Relaxed structures: LaBi2

In LaBi2, every Bi atom was replaced by As, Sb or Pb. Each began in the structure of LaBi2, and the atoms and the lattice relaxed within its symmetry.

LaAs2 (Cmmm), unstable to distortion according to a learned potential, relaxed in PBEsol (VASP):
{"group": "Cmmm", "cell": {"a": 4.184, "b": 16.106, "c": 4.193}, "sites": [["As", "2a", 0, 0, 0], ["As", "2c", 0, 0.5, 0.5], ["As", "4j", 0, 0.2054, 0.5], ["La", "4i", 0, 0.362, 0]]}

LaSb2 (Cmmm), unstable to distortion according to a learned potential, relaxed in PBEsol (VASP):
{"group": "Cmmm", "cell": {"a": 4.507, "b": 16.7, "c": 4.533}, "sites": [["La", "4i", 0, 0.3577, 0], ["Sb", "2a", 0, 0, 0], ["Sb", "2c", 0, 0.5, 0.5], ["Sb", "4j", 0, 0.1876, 0.5]]}

LaSb2 (Cmmm), held on the lattice of LaBi2, relaxed in PBEsol (VASP):
{"group": "Cmmm", "cell": {"a": 4.703, "b": 16.847, "c": 4.678}, "sites": [["La", "4i", 0, 0.3595, 0], ["Sb", "2a", 0, 0, 0], ["Sb", "2c", 0, 0.5, 0.5], ["Sb", "4j", 0, 0.1947, 0.5]]}
